Relaxed structures: Cd2MnTe3

A uniaxial stress strained Cd2MnTe3 along [010]. Positive strain is tensile. Indices refer to the conventional cell of the ordered crystal (Cm). On the cubic axes of the simpler crystal in which Mn and Cd aren't told apart, [010] is of the type <110>. The atoms and the rest of the lattice relaxed, so that the only stress is the imposed one.

Cd2MnTe3 (Cm), spin-polarized, relaxed in PBEsol (GPAW):
{"group": "Cm", "cell": {"a": 7.771, "b": 4.527, "c": 10.993, "beta": 90.02}, "sites": [["Cd", "2a", 0.0003, 0, 0.0035], ["Cd", "2a", 0.1646, 0.5, 0.6595], ["Mn", "2a", 0.334, 0, 0.3381], ["Te", "2a", 0.1666, 0.5, 0.4043], ["Te", "2a", 0.335, 0, 0.0951], ["Te", "2a", 0.4995, 0.5, 0.7495]]}

Cd2MnTe3 (Cm), +1% uniaxial strain along [010], spin-polarized, relaxed in PBEsol (GPAW):
{"group": "Cm", "cell": {"a": 7.734, "b": 4.572, "c": 10.966, "beta": 90.34}, "sites": [["Cd", "2a", 0.0004, 0, 0.0039], ["Cd", "2a", 0.3359, 0, 0.6598], ["Mn", "2a", 0.1671, 0.5, 0.3385], ["Te", "2a", 0.1642, 0.5, 0.0948], ["Te", "2a", 0.3328, 0, 0.4038], ["Te", "2a", 0.4996, 0.5, 0.7492]]}

Cd2MnTe3 (Cm), +2% uniaxial strain along [010], spin-polarized, relaxed in PBEsol (GPAW):
{"group": "Cm", "cell": {"a": 7.697, "b": 4.617, "c": 10.939, "beta": 90.71}, "sites": [["Cd", "2a", 0.001, 0, 0.0043], ["Cd", "2a", 0.3365, 0, 0.6601], ["Mn", "2a", 0.1681, 0.5, 0.339], ["Te", "2a", 0.1634, 0.5, 0.0946], ["Te", "2a", 0.3322, 0, 0.4033], ["Te", "2a", 0.4987, 0.5, 0.7488]]}

Cd2MnTe3 (Cm), +3% uniaxial strain along [010], spin-polarized, relaxed in PBEsol (GPAW):
{"group": "Cm", "cell": {"a": 7.66, "b": 4.662, "c": 10.911, "beta": 91.11}, "sites": [["Cd", "2a", 0.0016, 0, 0.0046], ["Cd", "2a", 0.337, 0, 0.6604], ["Mn", "2a", 0.1692, 0.5, 0.3394], ["Te", "2a", 0.1626, 0.5, 0.0943], ["Te", "2a", 0.3317, 0, 0.4028], ["Te", "2a", 0.4978, 0.5, 0.7484]]}

Cd2MnTe3 (Cm), +3% uniaxial strain along [010], other dimensions held, spin-polarized, relaxed in PBEsol (GPAW):
{"group": "Cm", "cell": {"a": 7.771, "b": 4.662, "c": 10.993, "beta": 90.02}, "sites": [["Cd", "2a", 0.1628, 0.5, 0.6608], ["Cd", "2a", 0.4983, 0.5, 0.0046], ["Mn", "2a", 0.3319, 0, 0.3386], ["Te", "2a", 0.0016, 0, 0.7486], ["Te", "2a", 0.1686, 0.5, 0.4035], ["Te", "2a", 0.337, 0, 0.0938]]}
